Relaxed structures: HfZr2CN2

One point defect at a time was put into HfZr2CN2: Zr vacancy (next to 3 C and 3 N); Zr vacancy (next to 6 N); Hf vacancy. The perfect cell has 24 atoms. Its lattice was held, and the atoms relaxed.

HfZr2CN2 (P3m1), relaxed in r2SCAN (VASP):
{"group": "P3m1", "cell": {"a": 3.258, "c": 7.975}, "sites": [["C", "1b", "1/3", "2/3", 0.3387], ["Hf", "1c", "2/3", "1/3", 0.4976], ["N", "1a", 0, 0, 0.6665], ["N", "1c", "2/3", "1/3", 0.9945], ["Zr", "1a", 0, 0, 0.1686], ["Zr", "1b", "1/3", "2/3", 0.8341]]}

A neutral Zr vacancy (next to 3 C and 3 N) in HfZr2CN2 (P3m1), 24-atom cell, relaxed in r2SCAN (VASP):
{"group": "P3m1", "cell": {"a": 6.515, "c": 7.975}, "sites": [["C", "1c", "2/3", "1/3", 0.3382], ["C", "3d", 0.1718, 0.3437, 0.3443], ["Hf", "1b", "1/3", "2/3", 0.5027], ["Hf", "3d", 0.3258, 0.1629, 0.4883], ["N", "1a", 0, 0, 0.6693], ["N", "1b", "1/3", "2/3", 0.9974], ["N", "3d", 0.0027, 0.5014, 0.6706], ["N", "3d", 0.3487, 0.1743, 0.9813], ["Zr", "1c", "2/3", "1/3", 0.8255], ["Zr", "3d", 0.0023, 0.5012, 0.1714], ["Zr", "3d", 0.1632, 0.3264, 0.8437]]}

A neutral Zr vacancy (next to 3 C and 3 N) in HfZr2CN2 (P3m1), 24-atom cell, relaxed in PBEsol (Quantum ESPRESSO):
{"group": "P3m1", "cell": {"a": 6.472, "c": 7.917}, "sites": [["C", "1c", "2/3", "1/3", 0.3371], ["C", "3d", 0.1713, 0.3426, 0.3423], ["Hf", "1b", "1/3", "2/3", 0.5026], ["Hf", "3d", 0.3266, 0.1633, 0.4899], ["N", "1a", 0, 0, 0.6698], ["N", "1b", "1/3", "2/3", 0.9982], ["N", "3d", 0.0027, 0.5013, 0.6705], ["N", "3d", 0.3479, 0.174, 0.983], ["Zr", "1c", "2/3", "1/3", 0.8263], ["Zr", "3d", 0.0019, 0.5009, 0.1702], ["Zr", "3d", 0.1633, 0.3266, 0.8433]]}

A neutral Zr vacancy (next to 6 N) in HfZr2CN2 (P3m1), 24-atom cell, relaxed in r2SCAN (VASP):
{"group": "P3m1", "cell": {"a": 6.515, "c": 7.975}, "sites": [["C", "1a", 0, 0, 0.3387], ["C", "3d", 0.0009, 0.5004, 0.3373], ["Hf", "1c", "2/3", "1/3", 0.4947], ["Hf", "3d", 0.1629, 0.3259, 0.5045], ["N", "1b", "1/3", "2/3", 0.6705], ["N", "1c", "2/3", "1/3", 0.9911], ["N", "3d", 0.1757, 0.3514, 0.0018], ["N", "3d", 0.3502, 0.1751, 0.6589], ["Zr", "1b", "1/3", "2/3", 0.1747], ["Zr", "3d", 0.0005, 0.5003, 0.8342], ["Zr", "3d", 0.3274, 0.1637, 0.1622]]}

A neutral Zr vacancy (next to 6 N) in HfZr2CN2 (P3m1), 24-atom cell, relaxed in PBEsol (Quantum ESPRESSO):
{"group": "P3m1", "cell": {"a": 6.472, "c": 7.917}, "sites": [["C", "1a", 0, 0, 0.3372], ["C", "3d", 0.0006, 0.5003, 0.3363], ["Hf", "1c", "2/3", "1/3", 0.4948], ["Hf", "3d", 0.1633, 0.3266, 0.5051], ["N", "1b", "1/3", "2/3", 0.6705], ["N", "1c", "2/3", "1/3", 0.9921], ["N", "3d", 0.175, 0.3499, 0.0017], ["N", "3d", 0.3489, 0.1745, 0.6606], ["Zr", "1b", "1/3", "2/3", 0.1737], ["Zr", "3d", 0.0003, 0.5002, 0.8341], ["Zr", "3d", 0.3277, 0.1639, 0.1616]]}

A neutral Hf vacancy in HfZr2CN2 (P3m1), 24-atom cell, relaxed in r2SCAN (VASP):
{"group": "P3m1", "cell": {"a": 6.515, "c": 7.975}, "sites": [["C", "1b", "1/3", "2/3", 0.3395], ["C", "3d", 0.3454, 0.1727, 0.3302], ["Hf", "3d", 0.5007, 0.0014, 0.4963], ["N", "1a", 0, 0, 0.992], ["N", "1c", "2/3", "1/3", 0.6643], ["N", "3d", 0.1753, 0.3505, 0.6808], ["N", "3d", 0.5016, 0.0032, 0.9916], ["Zr", "1b", "1/3", "2/3", 0.8398], ["Zr", "1c", "2/3", "1/3", 0.1655], ["Zr", "3d", 0.163, 0.326, 0.1792], ["Zr", "3d", 0.3257, 0.1629, 0.822]]}

A neutral Hf vacancy in HfZr2CN2 (P3m1), 24-atom cell, relaxed in PBEsol (Quantum ESPRESSO):
{"group": "P3m1", "cell": {"a": 6.472, "c": 7.917}, "sites": [["C", "1b", "1/3", "2/3", 0.3379], ["C", "3d", 0.3435, 0.1718, 0.3302], ["Hf", "3d", 0.5005, 0.0009, 0.4973], ["N", "1a", 0, 0, 0.9931], ["N", "1c", "2/3", "1/3", 0.6647], ["N", "3d", 0.1747, 0.3494, 0.68], ["N", "3d", 0.5017, 0.0033, 0.9927], ["Zr", "1b", "1/3", "2/3", 0.8398], ["Zr", "1c", "2/3", "1/3", 0.1651], ["Zr", "3d", 0.1634, 0.3268, 0.177], ["Zr", "3d", 0.3262, 0.1631, 0.823]]}
